Relaxed structures: ZrRuFeSn

Films of ZrRuFeSn with (110) faces were cut to different thicknesses. Each has the bulk's composition, and bare surfaces. The in-plane lattice was held at the bulk's, and all atoms relaxed.

The (110) surface of ZrRuFeSn (F-43m), 4.4 Å film, spin-polarized, relaxed in r2SCAN:
8
Lattice="6.3333 0 0 0 4.4783 0 0 0 15.2247" pbc="T T F"
Sn 0 2.239 6.271
Zr 3.135 2.239 6.422
Fe 4.912 0 6.635
Ru 1.453 0 6.749
Ru 4.62 2.239 8.476
Fe 1.745 2.239 8.59
Zr 6.301 0 8.802
Sn 3.167 0 8.954

The (110) surface of ZrRuFeSn (F-43m), 4.4 Å film, spin-polarized, relaxed in PBEsol:
8
Lattice="6.2924 0 0 0 4.4494 0 0 0 15.2247" pbc="T T F"
Sn 6.268 2.225 6.265
Zr 3.121 2.225 6.407
Ru 1.424 0 6.757
Fe 4.918 0 6.798
Fe 1.772 2.225 8.426
Ru 4.57 2.225 8.468
Zr 6.268 0 8.817
Sn 3.122 0 8.96

The (110) surface of ZrRuFeSn (F-43m), 6.7 Å film, spin-polarized, relaxed in r2SCAN:
12
Lattice="6.3333 0 0 0 4.4783 0 0 0 17.4494" pbc="T T F"
Sn 6.318 2.239 6.306
Fe 4.836 0 6.509
Zr 3.114 2.239 6.473
Ru 1.529 0 6.57
Zr 0.041 0 8.725
Sn 3.163 0 8.725
Fe 1.639 2.239 8.725
Ru 4.73 2.239 8.725
Ru 1.529 0 10.879
Fe 4.836 0 10.941
Zr 3.114 2.239 10.976
Sn 6.318 2.239 11.143

The (110) surface of ZrRuFeSn (F-43m), 6.7 Å film, spin-polarized, relaxed in PBEsol (doubtful):
12
Lattice="6.2924 0 0 0 4.4494 0 0 0 17.4494" pbc="T T F"
Sn 6.26 2.225 6.322
Zr 3.117 2.225 6.495
Ru 1.506 0 6.604
Fe 4.809 0 6.622
Zr 0.033 0 8.725
Sn 3.145 0 8.725
Fe 1.635 2.225 8.725
Ru 4.702 2.225 8.725
Ru 1.506 0 10.845
Fe 4.809 0 10.828
Zr 3.117 2.225 10.954
Sn 6.26 2.225 11.128

The (110) surface of ZrRuFeSn (F-43m), 8.9 Å film, spin-polarized, relaxed in r2SCAN:
16
Lattice="6.3333 0 0 0 4.4783 0 0 0 19.6741" pbc="T T F"
Sn 6.31 2.239 6.212
Zr 3.1 2.239 6.394
Fe 4.828 0 6.471
Ru 1.52 0 6.582
Fe 1.634 2.239 8.619
Ru 4.738 2.239 8.618
Zr 0.026 0 8.691
Sn 3.176 0 8.747
Sn 0.009 2.239 10.927
Zr 3.192 2.239 10.983
Ru 1.571 0 11.056
Fe 4.801 0 11.055
Ru 4.687 2.239 13.092
Fe 1.662 2.239 13.204
Zr 6.267 0 13.28
Sn 3.143 0 13.462

The (110) surface of ZrRuFeSn (F-43m), 8.9 Å film, spin-polarized, relaxed in PBEsol:
16
Lattice="6.2924 0 0 0 4.4494 0 0 0 19.6741" pbc="T T F"
Sn 6.254 2.225 6.296
Zr 3.098 2.225 6.476
Ru 1.483 0 6.637
Fe 4.813 0 6.675
Fe 1.62 2.225 8.645
Sn 3.147 0 8.746
Ru 4.723 2.225 8.66
Zr 0.031 0 8.76
Sn 0.001 2.225 10.928
Zr 3.177 2.225 10.914
Ru 1.577 0 11.014
Fe 4.767 0 11.029
Fe 1.667 2.225 12.999
Ru 4.63 2.225 13.037
Zr 6.244 0 13.199
Sn 3.107 0 13.378

The (110) surface of ZrRuFeSn (F-43m), 11.1 Å film, spin-polarized, relaxed in r2SCAN (doubtful):
20
Lattice="6.3333 0 0 0 4.4783 0 0 0 21.8989" pbc="T T F"
Sn 6.297 2.239 6.197
Zr 3.097 2.239 6.359
Ru 1.521 0 6.541
Fe 4.83 0 6.46
Fe 1.613 2.239 8.613
Ru 4.737 2.239 8.614
Zr 0.009 0 8.683
Sn 3.174 0 8.684
Ru 1.617 0 10.949
Fe 4.767 0 10.949
Sn 0.007 2.239 10.949
Zr 3.219 2.239 10.949
Zr 0.009 0 13.216
Sn 3.174 0 13.215
Fe 1.613 2.239 13.286
Ru 4.737 2.239 13.285
Ru 1.521 0 15.358
Fe 4.83 0 15.439
Zr 3.097 2.239 15.54
Sn 6.297 2.239 15.702

The (110) surface of ZrRuFeSn (F-43m), 11.1 Å film, spin-polarized, relaxed in PBEsol:
20
Lattice="6.2924 0 0 0 4.4494 0 0 0 21.8989" pbc="T T F"
Sn 6.251 2.225 6.311
Zr 3.099 2.225 6.484
Ru 1.484 0 6.627
Fe 4.809 0 6.651
Zr 0.018 0 8.741
Sn 3.152 0 8.726
Fe 1.612 2.225 8.685
Ru 4.713 2.225 8.685
Ru 1.599 0 10.949
Fe 4.729 0 10.949
Sn 0.003 2.225 10.949
Zr 3.172 2.225 10.949
Zr 0.018 0 13.158
Sn 3.152 0 13.173
Fe 1.612 2.225 13.214
Ru 4.713 2.225 13.214
Fe 4.809 0 15.248
Ru 1.484 0 15.272
Zr 3.099 2.225 15.415
Sn 6.251 2.225 15.588
